Relaxed structures: Sc4Se5S

In Sc4Se5S, every Sc atom was replaced by In, La or Lu. Each began in the structure of Sc4Se5S, and the atoms and the lattice relaxed within its symmetry.

Sc4Se5S (Pm), relaxed in HSE06:
{"group": "Pm", "cell": {"a": 6.675, "b": 3.842, "c": 9.755, "beta": 103.51}, "sites": [["S", "1b", 0.5052, 0.5, 0.3452], ["Sc", "1a", 0.7177, 0, 0.4748], ["Sc", "1a", 0.8729, 0, 0.8527], ["Sc", "1b", 0.1468, 0.5, 0.1486], ["Sc", "1b", 0.2653, 0.5, 0.5175], ["Se", "1a", 0.0372, 0, 0.3417], ["Se", "1a", 0.253, 0, 0.0019], ["Se", "1a", 0.4837, 0, 0.667], ["Se", "1b", 0.7668, 0.5, 0.9996], ["Se", "1b", 0.9514, 0.5, 0.6509]]}

In4Se5S (Pm), relaxed in PBEsol:
{"group": "Pm", "cell": {"a": 6.697, "b": 3.99, "c": 10.22, "beta": 106.21}, "sites": [["In", "1a", 0.1484, 0, 0.8917], ["In", "1a", 0.678, 0, 0.4837], ["In", "1b", 0.0321, 0.5, 0.1458], ["In", "1b", 0.1983, 0.5, 0.5131], ["S", "1a", 0.0793, 0, 0.6429], ["Se", "1a", 0.2727, 0, 0.3296], ["Se", "1a", 0.8243, 0, 0.9872], ["Se", "1b", 0.3573, 0.5, 0.0244], ["Se", "1b", 0.5972, 0.5, 0.641], ["Se", "1b", 0.8125, 0.5, 0.3405]]}

In4Se5S (Pm), relaxed in r2SCAN:
{"group": "Pm", "cell": {"a": 6.783, "b": 4.007, "c": 10.304, "beta": 104.29}, "sites": [["In", "1a", 0.1517, 0, 0.8892], ["In", "1a", 0.6702, 0, 0.4823], ["In", "1b", 0.05, 0.5, 0.1503], ["In", "1b", 0.1887, 0.5, 0.5142], ["S", "1a", 0.0653, 0, 0.6426], ["Se", "1a", 0.2773, 0, 0.3286], ["Se", "1a", 0.8433, 0, 0.9997], ["Se", "1b", 0.3587, 0.5, 0.0123], ["Se", "1b", 0.5769, 0.5, 0.6362], ["Se", "1b", 0.8179, 0.5, 0.3445]]}

La4Se5S (Pm), relaxed in PBEsol:
{"group": "Pm", "cell": {"a": 8.108, "b": 4.214, "c": 8.435, "beta": 93.28}, "sites": [["La", "1a", 0.7252, 0, 0.3794], ["La", "1a", 0.8163, 0, 0.8576], ["La", "1b", 0.198, 0.5, 0.1454], ["La", "1b", 0.263, 0.5, 0.6139], ["S", "1b", 0.4833, 0.5, 0.3366], ["Se", "1a", 0.1154, 0, 0.3756], ["Se", "1a", 0.1865, 0, 0.8925], ["Se", "1a", 0.5147, 0, 0.6686], ["Se", "1b", 0.8178, 0.5, 0.1103], ["Se", "1b", 0.88, 0.5, 0.6201]]}

La4Se5S (Pm), relaxed in r2SCAN:
{"group": "Pm", "cell": {"a": 8.236, "b": 4.275, "c": 8.578, "beta": 93.75}, "sites": [["La", "1a", 0.7228, 0, 0.3801], ["La", "1a", 0.8178, 0, 0.8563], ["La", "1b", 0.1952, 0.5, 0.147], ["La", "1b", 0.2655, 0.5, 0.6136], ["S", "1b", 0.483, 0.5, 0.3343], ["Se", "1a", 0.1149, 0, 0.376], ["Se", "1a", 0.1864, 0, 0.8966], ["Se", "1a", 0.5152, 0, 0.6693], ["Se", "1b", 0.817, 0.5, 0.1063], ["Se", "1b", 0.8821, 0.5, 0.6205]]}

Lu4Se5S (Pm), relaxed in PBEsol:
{"group": "Pm", "cell": {"a": 6.829, "b": 3.958, "c": 9.846, "beta": 102.0}, "sites": [["Lu", "1a", 0.7203, 0, 0.4694], ["Lu", "1a", 0.8611, 0, 0.8557], ["Lu", "1b", 0.1589, 0.5, 0.1456], ["Lu", "1b", 0.2631, 0.5, 0.5228], ["S", "1b", 0.5069, 0.5, 0.342], ["Se", "1a", 0.0486, 0, 0.3417], ["Se", "1a", 0.2522, 0, 0.9881], ["Se", "1a", 0.4819, 0, 0.6705], ["Se", "1b", 0.7673, 0.5, 0.0132], ["Se", "1b", 0.9397, 0.5, 0.6511]]}

Lu4Se5S (Pm), relaxed in r2SCAN:
{"group": "Pm", "cell": {"a": 6.909, "b": 4.009, "c": 9.986, "beta": 102.28}, "sites": [["Lu", "1a", 0.7199, 0, 0.4681], ["Lu", "1a", 0.8621, 0, 0.8548], ["Lu", "1b", 0.1568, 0.5, 0.1466], ["Lu", "1b", 0.2638, 0.5, 0.5242], ["S", "1b", 0.5056, 0.5, 0.3439], ["Se", "1a", 0.0489, 0, 0.3438], ["Se", "1a", 0.2491, 0, 0.9925], ["Se", "1a", 0.4837, 0, 0.6676], ["Se", "1b", 0.7697, 0.5, 0.0092], ["Se", "1b", 0.9403, 0.5, 0.6494]]}

In4Se5S (Pm), held on the lattice of Sc4Se5S, relaxed in HSE06:
{"group": "Pm", "cell": {"a": 6.674, "b": 3.842, "c": 9.755, "beta": 103.52}, "sites": [["In", "1a", 0.7163, 0, 0.4712], ["In", "1a", 0.8568, 0, 0.8642], ["In", "1b", 0.179, 0.5, 0.1308], ["In", "1b", 0.2503, 0.5, 0.5223], ["S", "1b", 0.4944, 0.5, 0.3377], ["Se", "1a", 0.0375, 0, 0.3476], ["Se", "1a", 0.2662, 0, 0.9743], ["Se", "1a", 0.4855, 0, 0.6693], ["Se", "1b", 0.7747, 0.5, 0.0277], ["Se", "1b", 0.9394, 0.5, 0.6549]]}

In4Se5S (Pm), held on the lattice of Sc4Se5S, relaxed in PBEsol:
{"group": "Pm", "cell": {"a": 6.564, "b": 3.791, "c": 9.61, "beta": 103.23}, "sites": [["In", "1a", 0.7189, 0, 0.475], ["In", "1a", 0.8558, 0, 0.8663], ["In", "1b", 0.172, 0.5, 0.1325], ["In", "1b", 0.2558, 0.5, 0.5178], ["S", "1b", 0.5039, 0.5, 0.333], ["Se", "1a", 0.0391, 0, 0.3401], ["Se", "1a", 0.2708, 0, 0.9722], ["Se", "1a", 0.4805, 0, 0.6753], ["Se", "1b", 0.7598, 0.5, 0.0306], ["Se", "1b", 0.9434, 0.5, 0.6571]]}

In4Se5S (Pm), held on the lattice of Sc4Se5S, relaxed in r2SCAN:
{"group": "Pm", "cell": {"a": 6.66, "b": 3.847, "c": 9.743, "beta": 103.3}, "sites": [["In", "1a", 0.7176, 0, 0.4719], ["In", "1a", 0.8575, 0, 0.864], ["In", "1b", 0.1733, 0.5, 0.1331], ["In", "1b", 0.2538, 0.5, 0.5212], ["S", "1b", 0.4988, 0.5, 0.3361], ["Se", "1a", 0.0388, 0, 0.345], ["Se", "1a", 0.2669, 0, 0.9768], ["Se", "1a", 0.484, 0, 0.6708], ["Se", "1b", 0.7674, 0.5, 0.0257], ["Se", "1b", 0.942, 0.5, 0.6553]]}
